Relaxed structures: NiWP2

Films of NiWP2 with (10-10) faces were cut to different thicknesses. Each has the bulk's composition, and bare surfaces. The in-plane lattice was held at the bulk's, and all atoms relaxed.

The (10-10) surface of NiWP2 (P63/mmc), 5.7 Å film, relaxed in r2SCAN:
16
Lattice="3.3323 0 0 0 11.1671 0 0 0 17.7861" pbc="T T F"
P 0 1.337 6.523
P 0 4.247 6.523
Ni 1.666 0.078 7.573
Ni 1.666 5.505 7.573
W 1.666 2.792 7.667
W 1.666 8.375 7.662
P 0 6.751 8.226
P 0 10 8.226
P 1.666 1.167 9.56
P 1.666 4.416 9.56
W 0 2.792 10.124
W 0 8.375 10.119
Ni 0 5.662 10.213
Ni 0 11.089 10.213
P 1.666 6.92 11.263
P 1.666 9.83 11.263

The (10-10) surface of NiWP2 (P63/mmc), 5.7 Å film, relaxed in PBEsol:
16
Lattice="3.316 0 0 0 11.0856 0 0 0 17.7861" pbc="T T F"
P 0 1.332 6.531
P 0 4.211 6.531
Ni 1.658 0.079 7.563
Ni 1.658 5.463 7.563
W 1.658 2.771 7.684
W 1.658 8.314 7.656
P 0 6.691 8.234
P 0 9.938 8.234
P 1.658 1.148 9.552
P 1.658 4.395 9.552
W 0 2.771 10.131
W 0 8.314 10.102
Ni 0 5.622 10.223
Ni 0 11.006 10.223
P 1.658 6.875 11.255
P 1.658 9.754 11.255

The (10-10) surface of NiWP2 (P63/mmc), 5.7 Å film, relaxed in r2SCAN+rVV10:
16
Lattice="3.3232 0 0 0 11.1463 0 0 0 17.7861" pbc="T T F"
P 0 1.334 6.521
P 0 4.239 6.521
Ni 1.662 0.079 7.572
Ni 1.662 5.494 7.572
W 1.662 2.787 7.67
W 1.662 8.36 7.66
P 0 6.736 8.229
P 0 9.983 8.229
P 1.662 1.163 9.557
P 1.662 4.41 9.557
W 0 2.787 10.126
W 0 8.36 10.116
Ni 0 5.652 10.214
Ni 0 11.067 10.214
P 1.662 6.907 11.265
P 1.662 9.812 11.265

The (10-10) surface of NiWP2 (P63/mmc), 8.6 Å film, relaxed in r2SCAN:
24
Lattice="3.3323 0 0 0 11.1671 0 0 0 20.6578" pbc="T T F"
P 0 1.368 6.41
P 0 4.216 6.41
Ni 1.666 0.065 7.509
W 1.666 2.792 7.531
Ni 1.666 5.519 7.509
W 1.666 8.375 7.744
P 0 6.724 8.279
P 0 10.027 8.279
P 1.666 1.268 9.418
P 1.666 4.316 9.418
W 0 8.375 10.191
Ni 0 0 10.329
Ni 0 5.584 10.329
W 0 2.792 10.467
P 1.666 6.851 11.24
P 1.666 9.899 11.24
P 0 1.141 12.379
P 0 4.443 12.379
W 1.666 2.792 12.914
Ni 1.666 5.648 13.149
W 1.666 8.375 13.127
Ni 1.666 11.102 13.149
P 0 6.951 14.247
P 0 9.799 14.247

The (10-10) surface of NiWP2 (P63/mmc), 8.6 Å film, relaxed in PBEsol:
24
Lattice="3.316 0 0 0 11.0856 0 0 0 20.6578" pbc="T T F"
P 0 1.355 6.43
P 0 4.188 6.43
Ni 1.658 0.057 7.492
Ni 1.658 5.485 7.492
W 1.658 2.771 7.557
W 1.658 8.314 7.779
P 0 6.662 8.304
P 0 9.967 8.304
P 1.658 1.226 9.409
P 1.658 4.317 9.409
W 0 8.314 10.217
Ni 0 0 10.329
Ni 0 5.543 10.329
W 0 2.771 10.441
P 1.658 6.769 11.249
P 1.658 9.86 11.249
P 0 1.119 12.354
P 0 4.424 12.354
W 1.658 2.771 12.878
W 1.658 8.314 13.101
Ni 1.658 5.6 13.166
Ni 1.658 11.028 13.166
P 0 6.898 14.228
P 0 9.731 14.228

The (10-10) surface of NiWP2 (P63/mmc), 8.6 Å film, relaxed in r2SCAN+rVV10:
24
Lattice="3.3232 0 0 0 11.1463 0 0 0 20.6578" pbc="T T F"
P 0 1.363 6.414
P 0 4.21 6.414
Ni 1.662 0.063 7.509
W 1.662 2.787 7.538
Ni 1.662 5.51 7.509
W 1.662 8.36 7.75
P 0 6.71 8.288
P 0 10.009 8.288
P 1.662 1.257 9.416
P 1.662 4.316 9.416
W 0 8.36 10.199
Ni 0 0 10.329
Ni 0 5.573 10.329
W 0 2.787 10.458
P 1.662 6.831 11.242
P 1.662 9.889 11.242
P 0 1.137 12.37
P 0 4.436 12.37
W 1.662 2.787 12.908
Ni 1.662 5.636 13.149
W 1.662 8.36 13.119
Ni 1.662 11.084 13.149
P 0 6.936 14.244
P 0 9.783 14.244

The (10-10) surface of NiWP2 (P63/mmc), 11.5 Å film, relaxed in r2SCAN:
32
Lattice="3.3323 0 0 0 11.1671 0 0 0 23.5294" pbc="T T F"
P 0 1.367 6.409
P 0 4.216 6.409
Ni 1.666 0.061 7.487
W 1.666 2.792 7.547
Ni 1.666 5.523 7.487
W 1.666 8.375 7.761
P 0 6.728 8.282
P 0 10.023 8.282
P 1.666 1.238 9.395
P 1.666 4.345 9.395
W 0 8.375 10.212
W 0 2.792 10.341
Ni 0 5.587 10.323
Ni 0 11.164 10.323
P 1.666 6.857 11.251
P 1.666 9.894 11.251
P 0 1.273 12.279
P 0 4.31 12.279
Ni 1.666 0.003 13.206
Ni 1.666 5.58 13.206
W 1.666 8.375 13.188
W 1.666 2.792 13.317
P 0 6.822 14.135
P 0 9.929 14.135
P 1.666 1.144 15.248
P 1.666 4.439 15.248
W 0 2.792 15.768
Ni 0 5.644 16.042
W 0 8.375 15.982
Ni 0 11.106 16.042
P 1.666 6.951 17.121
P 1.666 9.8 17.121

The (10-10) surface of NiWP2 (P63/mmc), 11.5 Å film, relaxed in PBEsol:
32
Lattice="3.316 0 0 0 11.0856 0 0 0 23.5294" pbc="T T F"
P 0 1.351 6.433
P 0 4.192 6.433
Ni 1.658 0.056 7.484
Ni 1.658 5.487 7.484
W 1.658 2.771 7.574
W 1.658 8.314 7.787
P 0 6.668 8.308
P 0 9.96 8.308
P 1.658 1.207 9.399
P 1.658 4.335 9.399
W 0 8.314 10.233
W 0 2.771 10.341
Ni 0 5.547 10.333
Ni 0 11.081 10.333
P 1.658 6.793 11.262
P 1.658 9.836 11.262
P 0 1.25 12.268
P 0 4.293 12.268
Ni 1.658 0.004 13.197
Ni 1.658 5.539 13.197
W 1.658 8.314 13.189
W 1.658 2.771 13.296
P 0 6.75 14.131
P 0 9.878 14.131
P 1.658 1.125 15.221
P 1.658 4.417 15.221
W 0 2.771 15.743
Ni 0 5.599 16.045
W 0 8.314 15.955
Ni 0 11.03 16.045
P 1.658 6.894 17.097
P 1.658 9.735 17.097

The (10-10) surface of NiWP2 (P63/mmc), 11.5 Å film, relaxed in r2SCAN+rVV10:
32
Lattice="3.3232 0 0 0 11.1463 0 0 0 23.5294" pbc="T T F"
P 0 1.362 6.414
P 0 4.211 6.414
Ni 1.662 0.059 7.492
Ni 1.662 5.514 7.492
W 1.662 2.787 7.556
W 1.662 8.36 7.768
P 0 6.714 8.292
P 0 10.006 8.292
P 1.662 1.231 9.397
P 1.662 4.342 9.397
W 0 8.36 10.22
W 0 2.787 10.342
Ni 0 5.576 10.328
Ni 0 11.143 10.328
P 1.662 6.84 11.254
P 1.662 9.879 11.254
P 0 1.267 12.275
P 0 4.306 12.275
Ni 1.662 0.003 13.201
Ni 1.662 5.57 13.201
W 1.662 8.36 13.187
W 1.662 2.787 13.31
P 0 6.804 14.132
P 0 9.915 14.132
P 1.662 1.141 15.237
P 1.662 4.432 15.237
W 0 2.787 15.762
Ni 0 5.632 16.037
W 0 8.36 15.973
Ni 0 11.087 16.037
P 1.662 6.935 17.116
P 1.662 9.784 17.116

The (10-10) surface of NiWP2 (P63/mmc), 14.4 Å film, relaxed in r2SCAN:
40
Lattice="3.3323 0 0 0 11.1671 0 0 0 26.4011" pbc="T T F"
P 0 1.378 6.394
P 0 4.206 6.394
Ni 1.666 0.06 7.475
W 1.666 2.792 7.543
Ni 1.666 5.523 7.475
W 1.666 8.375 7.771
P 0 6.724 8.278
P 0 10.027 8.278
P 1.666 1.234 9.381
P 1.666 4.35 9.381
W 0 8.375 10.222
Ni 0 -0.001 10.317
W 0 2.792 10.347
Ni 0 5.584 10.317
P 1.666 6.858 11.253
P 1.666 9.893 11.253
P 0 1.252 12.255
P 0 4.331 12.255
Ni 1.666 0 13.201
W 1.666 2.792 13.201
Ni 1.666 5.584 13.201
W 1.666 8.375 13.201
P 0 6.836 14.146
P 0 9.915 14.146
P 1.666 1.274 15.148
P 1.666 4.309 15.148
Ni 0 0.001 16.084
Ni 0 5.583 16.084
W 0 8.375 16.054
W 0 2.792 16.179
P 1.666 6.817 17.02
P 1.666 9.933 17.02
P 0 1.14 18.124
P 0 4.443 18.124
W 1.666 2.792 18.63
Ni 1.666 5.644 18.926
W 1.666 8.375 18.858
Ni 1.666 11.107 18.926
P 0 6.961 20.007
P 0 9.789 20.007

The (10-10) surface of NiWP2 (P63/mmc), 14.4 Å film, relaxed in PBEsol:
40
Lattice="3.316 0 0 0 11.0856 0 0 0 26.4011" pbc="T T F"
P 0 1.359 6.428
P 0 4.184 6.428
Ni 1.658 0.056 7.48
Ni 1.658 5.487 7.48
W 1.658 2.771 7.578
W 1.658 8.314 7.804
P 0 6.665 8.311
P 0 9.964 8.311
P 1.658 1.204 9.393
P 1.658 4.339 9.393
Ni 0 5.546 10.329
W 0 8.314 10.253
Ni 0 11.083 10.329
W 0 2.771 10.355
P 1.658 6.79 11.27
P 1.658 9.839 11.27
P 0 1.23 12.254
P 0 4.313 12.254
Ni 1.658 0 13.201
W 1.658 2.771 13.198
Ni 1.658 5.543 13.201
W 1.658 8.314 13.203
P 0 6.772 14.147
P 0 9.856 14.147
P 1.658 1.247 15.131
P 1.658 4.296 15.131
W 0 8.314 16.046
Ni 0 0.003 16.072
W 0 2.771 16.148
Ni 0 5.54 16.072
P 1.658 6.746 17.008
P 1.658 9.882 17.008
P 0 1.122 18.091
P 0 4.421 18.091
W 1.658 2.771 18.597
W 1.658 8.314 18.823
Ni 1.658 5.599 18.921
Ni 1.658 11.029 18.921
P 0 6.902 19.973
P 0 9.727 19.973

The (10-10) surface of NiWP2 (P63/mmc), 14.4 Å film, relaxed in r2SCAN+rVV10:
40
Lattice="3.3232 0 0 0 11.1463 0 0 0 26.4011" pbc="T T F"
P 0 1.371 6.403
P 0 4.202 6.403
Ni 1.662 0.06 7.483
Ni 1.662 5.514 7.483
W 1.662 2.787 7.553
W 1.662 8.36 7.78
P 0 6.71 8.291
P 0 10.01 8.291
P 1.662 1.228 9.387
P 1.662 4.345 9.387
W 0 8.36 10.233
Ni 0 5.574 10.324
Ni 0 11.145 10.324
W 0 2.787 10.354
P 1.662 6.841 11.26
P 1.662 9.879 11.26
P 0 1.246 12.256
P 0 4.327 12.256
Ni 1.662 0 13.201
W 1.662 2.787 13.2
Ni 1.662 5.573 13.201
W 1.662 8.36 13.201
P 0 6.819 14.145
P 0 9.9 14.145
P 1.662 1.267 15.142
P 1.662 4.306 15.142
W 0 8.36 16.047
Ni 0 0.001 16.077
Ni 0 5.572 16.077
W 0 2.787 16.168
P 1.662 6.802 17.014
P 1.662 9.918 17.014
P 0 1.137 18.11
P 0 4.436 18.11
W 1.662 2.787 18.621
W 1.662 8.36 18.848
Ni 1.662 5.633 18.918
Ni 1.662 11.087 18.918
P 0 6.944 19.998
P 0 9.776 19.998
